Relaxed structures: Sn5Ge3Si4

One point defect at a time was put into Sn5Ge3Si4: Sn vacancy (site 2 of 5); Si-on-Sn antisite (site 5 of 5). The perfect cell has 24 atoms. Its lattice was held, and the atoms relaxed.

Sn5Ge3Si4 (Pm), relaxed in r2SCAN:
{"group": "Pm", "cell": {"a": 7.341, "b": 4.197, "c": 10.309, "beta": 90.14}, "sites": [["Ge", "1a", 0.6463, 0, 0.4226], ["Ge", "1a", 0.6663, 0, 0.1833], ["Ge", "1b", 0.8159, 0.5, 0.1073], ["Si", "1a", 0.3561, 0, 0.8101], ["Si", "1b", 0.1887, 0.5, 0.4175], ["Si", "1b", 0.4895, 0.5, 0.7332], ["Si", "1b", 0.4959, 0.5, 0.5001], ["Sn", "1a", 0.002, 0, 0.4897], ["Sn", "1a", 0.0131, 0, 0.7587], ["Sn", "1a", 0.3545, 0, 0.061], ["Sn", "1b", 0.164, 0.5, 0.1668], ["Sn", "1b", 0.8077, 0.5, 0.8496]]}

Sn5Ge3Si4 (Pm), relaxed in PBEsol:
{"group": "Pm", "cell": {"a": 7.323, "b": 4.182, "c": 10.284, "beta": 90.14}, "sites": [["Ge", "1a", 0.6455, 0, 0.4236], ["Ge", "1a", 0.6659, 0, 0.1842], ["Ge", "1b", 0.8157, 0.5, 0.108], ["Si", "1a", 0.3567, 0, 0.8089], ["Si", "1b", 0.1896, 0.5, 0.4178], ["Si", "1b", 0.4891, 0.5, 0.7329], ["Si", "1b", 0.4961, 0.5, 0.5004], ["Sn", "1a", 0.0016, 0, 0.489], ["Sn", "1a", 0.0132, 0, 0.7584], ["Sn", "1a", 0.356, 0, 0.0595], ["Sn", "1b", 0.1642, 0.5, 0.167], ["Sn", "1b", 0.8063, 0.5, 0.8503]]}

Sn5Ge3Si4 (Pm), relaxed in r2SCAN+rVV10:
{"group": "Pm", "cell": {"a": 7.314, "b": 4.18, "c": 10.279, "beta": 90.13}, "sites": [["Ge", "1a", 0.6462, 0, 0.4226], ["Ge", "1a", 0.6658, 0, 0.1835], ["Ge", "1b", 0.8156, 0.5, 0.1077], ["Si", "1a", 0.3565, 0, 0.8097], ["Si", "1b", 0.1889, 0.5, 0.4175], ["Si", "1b", 0.4899, 0.5, 0.7331], ["Si", "1b", 0.4964, 0.5, 0.5002], ["Sn", "1a", 0.0015, 0, 0.4896], ["Sn", "1a", 0.0132, 0, 0.7587], ["Sn", "1a", 0.3546, 0, 0.0605], ["Sn", "1b", 0.1637, 0.5, 0.1667], ["Sn", "1b", 0.8076, 0.5, 0.8502]]}

A neutral Sn vacancy (site 2 of 5) in Sn5Ge3Si4 (Pm), 24-atom cell, relaxed in r2SCAN:
23
Lattice="0 -8.3946 0 7.3415 -4.1973 0.0092 0.013 4.1973 10.3091" pbc="T T T"
Sn 4.682 -8.354 0.655
Sn 4.682 -4.238 0.655
Ge 1.307 -2.099 0.754
Ge 1.353 -6.296 1.055
Sn 6.143 -10.493 1.722
Ge 2.349 -8.451 1.842
Sn 6.228 -6.296 1.785
Ge 2.349 -4.141 1.842
Ge 2.573 -4.199 4.336
Si 5.943 -2.099 4.305
Ge 2.573 0.002 4.336
Si 6.039 -6.296 4.398
Si 3.748 -6.296 5.128
Si 3.682 -2.099 5.142
Sn 7.337 -8.449 5.183
Sn 7.337 -4.143 5.183
Si 4.019 -6.296 7.481
Si 3.67 -2.099 7.55
Sn 0.016 -4.68 7.999
Sn 0.016 0.482 7.999
Si 4.745 -4.153 8.353
Si 4.745 -0.044 8.353
Sn 1.273 -2.099 8.689

A neutral Sn vacancy (site 2 of 5) in Sn5Ge3Si4 (Pm), 24-atom cell, relaxed in PBEsol:
23
Lattice="0 -8.3648 0 7.3229 -4.1824 0.009 0.0127 4.1824 10.2841" pbc="T T T"
Sn 4.655 -8.294 0.635
Sn 4.655 -4.253 0.635
Ge 1.318 -2.091 0.606
Ge 1.368 -6.274 1.029
Sn 6.124 -10.456 1.713
Ge 2.31 -8.444 1.834
Sn 6.264 -6.274 1.805
Ge 2.31 -4.104 1.834
Ge 2.557 -4.18 4.33
Si 5.93 -2.091 4.299
Ge 2.557 -0.002 4.33
Si 6.013 -6.274 4.416
Si 3.715 -6.274 5.123
Si 3.674 -2.091 5.132
Sn 7.315 -8.42 5.208
Sn 7.315 -4.128 5.208
Si 3.882 -6.274 7.504
Si 3.689 -2.091 7.536
Sn 0.065 -4.706 8.032
Sn 0.065 0.524 8.032
Si 4.762 -4.146 8.305
Si 4.762 -0.036 8.305
Sn 1.282 -2.091 8.638

A neutral Sn vacancy (site 2 of 5) in Sn5Ge3Si4 (Pm), 24-atom cell, relaxed in r2SCAN+rVV10:
23
Lattice="0 -8.3598 0 7.3142 -4.1799 0.0086 0.0121 4.1799 10.2786" pbc="T T T"
Sn 4.665 -8.308 0.647
Sn 4.665 -4.232 0.647
Ge 1.315 -2.09 0.708
Ge 1.356 -6.27 1.05
Sn 6.121 -10.45 1.713
Ge 2.336 -8.422 1.835
Sn 6.228 -6.27 1.786
Ge 2.336 -4.117 1.835
Ge 2.561 -4.182 4.322
Si 5.92 -2.09 4.291
Ge 2.561 0.002 4.322
Si 6.018 -6.27 4.392
Si 3.728 -6.27 5.113
Si 3.664 -2.09 5.124
Sn 7.313 -8.416 5.177
Sn 7.313 -4.123 5.177
Si 3.941 -6.27 7.477
Si 3.657 -2.09 7.527
Sn 0.027 -4.675 7.989
Sn 0.027 0.495 7.989
Si 4.728 -4.138 8.321
Si 4.728 -0.041 8.321
Sn 1.268 -2.09 8.663

A neutral Si-on-Sn antisite (site 5 of 5) in Sn5Ge3Si4 (Pm), 24-atom cell, relaxed in r2SCAN:
24
Lattice="0 -8.3946 0 7.3415 -4.1973 0.0092 0.013 4.1973 10.3091" pbc="T T T"
Sn 4.813 -8.298 0.717
Sn 4.813 -4.294 0.717
Ge 1.353 -6.296 1.124
Ge 1.213 -2.099 1.116
Sn 6.141 -10.493 1.734
Si 6.135 -6.296 1.731
Ge 2.441 -8.403 1.887
Ge 2.441 -4.188 1.887
Si 5.969 -6.296 4.129
Si 5.963 -2.099 4.318
Ge 2.6 -4.199 4.36
Ge 2.6 0.002 4.36
Sn 7.322 -8.371 5.012
Sn 7.322 -4.221 5.012
Si 3.739 -6.296 5.146
Si 3.708 -2.099 5.174
Si 3.777 -6.296 7.602
Si 3.766 -2.099 7.582
Sn 7.246 -8.369 7.794
Sn 7.246 -4.223 7.794
Si 4.751 -4.181 8.412
Si 4.751 -0.016 8.412
Sn 1.386 2.099 8.734
Sn 1.427 -2.099 8.774

A neutral Si-on-Sn antisite (site 5 of 5) in Sn5Ge3Si4 (Pm), 24-atom cell, relaxed in PBEsol:
24
Lattice="0 -8.3648 0 7.3229 -4.1824 0.009 0.0127 4.1824 10.2841" pbc="T T T"
Sn 4.793 -8.265 0.705
Sn 4.793 -4.282 0.705
Ge 1.347 -6.274 1.138
Ge 1.205 -2.091 1.121
Sn 6.116 -10.456 1.732
Si 6.114 -6.274 1.724
Ge 2.437 -8.378 1.887
Ge 2.437 -4.169 1.887
Si 5.947 -6.274 4.115
Si 5.944 -2.091 4.311
Ge 2.602 -4.184 4.358
Ge 2.602 0.002 4.358
Sn 7.308 -8.338 4.989
Sn 7.308 -4.209 4.989
Si 3.733 -6.274 5.135
Si 3.698 -2.091 5.163
Si 3.767 -6.274 7.579
Si 3.763 -2.091 7.56
Sn 7.225 -8.332 7.767
Sn 7.225 -4.215 7.767
Si 4.735 -4.168 8.385
Si 4.735 -0.014 8.385
Sn 1.387 2.091 8.718
Sn 1.441 -2.091 8.769

A neutral Si-on-Sn antisite (site 5 of 5) in Sn5Ge3Si4 (Pm), 24-atom cell, relaxed in r2SCAN+rVV10:
24
Lattice="0 -8.3598 0 7.3142 -4.1799 0.0086 0.0121 4.1799 10.2786" pbc="T T T"
Sn 4.793 -8.265 0.71
Sn 4.793 -4.275 0.71
Ge 1.349 -6.27 1.127
Ge 1.208 -2.09 1.114
Sn 6.118 -10.45 1.729
Si 6.112 -6.27 1.722
Ge 2.434 -8.371 1.883
Ge 2.434 -4.169 1.883
Si 5.945 -6.27 4.114
Ge 2.591 -4.181 4.347
Si 5.94 -2.09 4.306
Ge 2.591 0.001 4.347
Sn 7.297 -8.335 4.996
Sn 7.297 -4.205 4.996
Si 3.723 -6.27 5.13
Si 3.691 -2.09 5.159
Si 3.76 -6.27 7.577
Si 3.75 -2.09 7.558
Sn 7.219 -8.331 7.77
Sn 7.219 -4.208 7.77
Si 4.731 -4.165 8.384
Si 4.731 -0.015 8.384
Sn 1.38 2.09 8.711
Sn 1.425 -2.09 8.757
